Relaxed structures: Cs3AlF6

In Cs3AlF6, one F atom in 24 was replaced by H or O. All runs used one cell of 40 atoms, in which the atoms and the lattice relaxed.

H substituting for F in Cs3AlF6 (Fm-3m), 1 in 24, relaxed in PBE:
{"group": "P4mm", "cell": {"a": 9.429, "c": 9.402}, "sites": [["Al", "1a", 0, 0, 0.0007], ["Al", "1b", 0.5, 0.5, 0.0029], ["Al", "2c", 0, 0.5, 0.4997], ["Cs", "1a", 0, 0, 0.5017], ["Cs", "1b", 0.5, 0.5, 0.4988], ["Cs", "2c", 0, 0.5, 0.9998], ["Cs", "4d", 0.2485, 0.2485, 0.2493], ["Cs", "4d", 0.2509, 0.2509, 0.7508], ["F", "1a", 0, 0, 0.1972], ["F", "1a", 0, 0, 0.8046], ["F", "1b", 0.5, 0.5, 0.805], ["F", "2c", 0, 0.5, 0.3034], ["F", "2c", 0, 0.5, 0.6959], ["F", "4e", 0, 0.196, 0.001], ["F", "4e", 0, 0.304, 0.4996], ["F", "4f", 0.1963, 0.5, 0.4996], ["F", "4f", 0.3029, 0.5, 0.0006], ["H", "1b", 0.5, 0.5, 0.188]]}

O substituting for F in Cs3AlF6 (Fm-3m), 1 in 24, spin-polarized, relaxed in PBE:
{"group": "P4mm", "cell": {"a": 9.425, "c": 9.462}, "sites": [["Al", "1a", 0, 0, 0.0006], ["Al", "1b", 0.5, 0.5, 0.9954], ["Al", "2c", 0, 0.5, 0.5006], ["Cs", "1a", 0, 0, 0.5004], ["Cs", "1b", 0.5, 0.5, 0.5031], ["Cs", "2c", 0, 0.5, 0.0007], ["Cs", "4d", 0.2492, 0.2492, 0.75], ["Cs", "4d", 0.2498, 0.2498, 0.2521], ["F", "1a", 0, 0, 0.1963], ["F", "1a", 0, 0, 0.8049], ["F", "1b", 0.5, 0.5, 0.8018], ["F", "2c", 0, 0.5, 0.3049], ["F", "2c", 0, 0.5, 0.6961], ["F", "4e", 0, 0.196, 0.0005], ["F", "4e", 0, 0.3038, 0.5004], ["F", "4f", 0.1958, 0.5, 0.5005], ["F", "4f", 0.3032, 0.5, 0.9961], ["O", "1b", 0.5, 0.5, 0.1944]]}
